Relaxed structures: Ti3O5

The amount of W in Ti3O5 was varied, by putting it in place of one Ti atom (site 1 of 2) in cells of 64 and 16 atoms. In each cell the atoms and the lattice relaxed.

Ti3O5 (C2/c), relaxed in HSE06:
{"group": "C2/c", "cell": {"a": 10.119, "b": 4.955, "c": 7.311, "beta": 113.45}, "sites": [["O", "4e", 0, 0.182, 0.25], ["O", "8f", 0.0805, 0.3538, 0.937], ["O", "8f", 0.1895, 0.1734, 0.655], ["Ti", "4a", 0, 0, 0], ["Ti", "8f", 0.1265, 0.4634, 0.2114]]}

Ti3O5 (C2/c), relaxed in HSE12:
{"group": "C2/c", "cell": {"a": 10.099, "b": 4.947, "c": 7.304, "beta": 113.52}, "sites": [["O", "4e", 0, 0.1834, 0.25], ["O", "8f", 0.0806, 0.3554, 0.9366], ["O", "8f", 0.1898, 0.1751, 0.6561], ["Ti", "4a", 0, 0, 0], ["Ti", "8f", 0.1264, 0.4614, 0.2101]]}

W substituting for Ti (site 1 of 2) in Ti3O5 (C2/c), 4.17% W, relaxed in r2SCAN:
{"group": "P-1", "cell": {"a": 8.78, "b": 8.793, "c": 10.138, "alpha": 71.44, "beta": 72.15, "gamma": 69.34}, "sites": [["O", "2i", 0.0068, 0.1475, 0.8001], ["O", "2i", 0.0325, 0.715, 0.5045], ["O", "2i", 0.051, 0.389, 0.9221], ["O", "2i", 0.0931, 0.2597, 0.1912], ["O", "2i", 0.11, 0.9494, 0.5795], ["O", "2i", 0.1398, 0.7976, 0.9039], ["O", "2i", 0.1569, 0.5047, 0.3083], ["O", "2i", 0.2041, 0.3584, 0.5765], ["O", "2i", 0.2174, 0.0401, 0.0007], ["O", "2i", 0.246, 0.9082, 0.3096], ["O", "2i", 0.2565, 0.5873, 0.6882], ["O", "2i", 0.2796, 0.4739, 0.0004], ["O", "2i", 0.3024, 0.145, 0.4134], ["O", "2i", 0.3449, 0.0043, 0.6883], ["O", "2i", 0.3549, 0.7043, 0.0796], ["O", "2i", 0.3938, 0.549, 0.4172], ["O", "2i", 0.4071, 0.2471, 0.8116], ["O", "2i", 0.4543, 0.1059, 0.0808], ["O", "2i", 0.4703, 0.7801, 0.5033], ["O", "2i", 0.4944, 0.6594, 0.8118], ["Ti", "1e", 0.5, 0.5, 0], ["Ti", "1f", 0.5, 0, 0.5], ["Ti", "1g", 0, 0.5, 0.5], ["Ti", "2i", 0.1004, 0.1156, 0.3747], ["Ti", "2i", 0.1178, 0.5989, 0.8672], ["Ti", "2i", 0.1349, 0.6621, 0.1182], ["Ti", "2i", 0.1411, 0.149, 0.6174], ["Ti", "2i", 0.2522, 0.2541, 0.0065], ["Ti", "2i", 0.2524, 0.7493, 0.4991], ["Ti", "2i", 0.3413, 0.8707, 0.8754], ["Ti", "2i", 0.3609, 0.362, 0.3633], ["Ti", "2i", 0.3862, 0.898, 0.1289], ["Ti", "2i", 0.4006, 0.3789, 0.6265], ["W", "1a", 0, 0, 0]]}

W substituting for Ti (site 1 of 2) in Ti3O5 (C2/c), 4.17% W, relaxed in PBEsol:
{"group": "P-1", "cell": {"a": 8.746, "b": 8.762, "c": 10.101, "alpha": 71.41, "beta": 72.09, "gamma": 69.14}, "sites": [["O", "2i", 0.0069, 0.147, 0.8002], ["O", "2i", 0.0326, 0.7149, 0.5045], ["O", "2i", 0.0514, 0.3885, 0.922], ["O", "2i", 0.0949, 0.2598, 0.192], ["O", "2i", 0.1102, 0.9498, 0.5805], ["O", "2i", 0.1376, 0.7991, 0.9031], ["O", "2i", 0.1563, 0.5054, 0.3078], ["O", "2i", 0.204, 0.3596, 0.5766], ["O", "2i", 0.2162, 0.0409, 0.0022], ["O", "2i", 0.2461, 0.9074, 0.3096], ["O", "2i", 0.2563, 0.588, 0.6889], ["O", "2i", 0.2796, 0.4736, 0.0004], ["O", "2i", 0.3026, 0.1448, 0.4131], ["O", "2i", 0.3454, 0.0041, 0.689], ["O", "2i", 0.3567, 0.7039, 0.0804], ["O", "2i", 0.3932, 0.5495, 0.4168], ["O", "2i", 0.4053, 0.2481, 0.8112], ["O", "2i", 0.4541, 0.1059, 0.0813], ["O", "2i", 0.4694, 0.7805, 0.5033], ["O", "2i", 0.4939, 0.66, 0.8115], ["Ti", "1e", 0.5, 0.5, 0], ["Ti", "1f", 0.5, 0, 0.5], ["Ti", "1g", 0, 0.5, 0.5], ["Ti", "2i", 0.1007, 0.1138, 0.3753], ["Ti", "2i", 0.115, 0.5999, 0.8681], ["Ti", "2i", 0.1363, 0.6625, 0.1166], ["Ti", "2i", 0.1425, 0.1492, 0.6172], ["Ti", "2i", 0.2515, 0.7497, 0.4997], ["Ti", "2i", 0.2529, 0.2543, 0.0062], ["Ti", "2i", 0.3401, 0.8694, 0.8774], ["Ti", "2i", 0.3599, 0.362, 0.3637], ["Ti", "2i", 0.3884, 0.8968, 0.1286], ["Ti", "2i", 0.4001, 0.3812, 0.6252], ["W", "1a", 0, 0, 0]]}

W substituting for Ti (site 1 of 2) in Ti3O5 (C2/c), 16.7% W, relaxed in r2SCAN:
16
Lattice="-0.0855 -4.917 -0.0259 5.1879 2.5442 -0.0209 -2.7853 -0.011 6.7506" pbc="T T T"
W 0 0 0
O 3.988 0.839 0.387
O 1.559 -0.732 1.061
Ti 0.544 -2.425 1.318
O 4.388 -1.481 1.67
Ti 2.97 0.112 1.901
O 2.153 -3.144 2.322
O -0.471 -1.675 2.972
Ti -1.393 -0.005 3.375
O 2.788 -0.709 3.732
O 0.164 0.761 4.382
Ti -0.653 -2.496 4.802
O -2.071 -0.903 5.034
Ti 1.773 0.041 5.385
O 0.758 -1.652 5.643
O -1.671 -3.222 6.317

W substituting for Ti (site 1 of 2) in Ti3O5 (C2/c), 16.7% W, relaxed in PBEsol:
16
Lattice="-0.0815 -4.8873 -0.0195 5.1637 2.525 -0.0333 -2.7854 -0.0173 6.7384" pbc="T T T"
W 0 0 0
O 3.96 0.847 0.38
O 1.551 -0.743 1.052
Ti 0.529 -2.421 1.306
O 4.363 -1.487 1.657
Ti 2.957 0.112 1.898
O 2.133 -3.125 2.323
O -0.469 -1.671 2.963
Ti -1.393 -0.009 3.369
O 2.766 -0.708 3.722
O 0.164 0.745 4.362
Ti -0.66 -2.492 4.788
O -2.066 -0.893 5.029
Ti 1.768 0.042 5.38
O 0.746 -1.637 5.634
O -1.663 -3.227 6.305

W substituting for Ti (site 1 of 2) in Ti3O5 (C2/c), 16.7% W, relaxed in HSE06:
16
Lattice="-0.043 -4.9106 -0.0213 5.1675 2.4966 -0.067 -2.8436 0.008 6.7229" pbc="T T T"
W 0 0 0
O 3.896 0.82 0.36
O 1.523 -0.784 1.073
Ti 0.473 -2.451 1.224
O 4.343 -1.517 1.617
Ti 2.918 0.131 1.847
O 2.162 -3.177 2.312
O -0.527 -1.65 2.976
Ti -1.422 0.004 3.361
O 2.808 -0.756 3.659
O 0.119 0.771 4.322
Ti -0.637 -2.537 4.788
O -2.062 -0.889 5.018
Ti 1.808 0.045 5.41
O 0.758 -1.622 5.562
O -1.615 -3.226 6.274

W substituting for Ti (site 1 of 2) in Ti3O5 (C2/c), 16.7% W, relaxed in HSE12:
16
Lattice="-0.0362 -4.9118 -0.024 5.163 2.4902 -0.0723 -2.852 0.0159 6.6994" pbc="T T T"
W 0 0 0
O 3.882 0.815 0.36
O 1.517 -0.791 1.077
Ti 0.465 -2.452 1.203
O 4.333 -1.517 1.604
Ti 2.906 0.134 1.834
O 2.166 -3.182 2.301
O -0.536 -1.644 2.969
Ti -1.426 0.008 3.35
O 2.811 -0.761 3.634
O 0.109 0.777 4.302
Ti -0.631 -2.54 4.769
O -2.058 -0.888 4.999
Ti 1.81 0.046 5.4
O 0.758 -1.614 5.526
O -1.607 -3.221 6.243
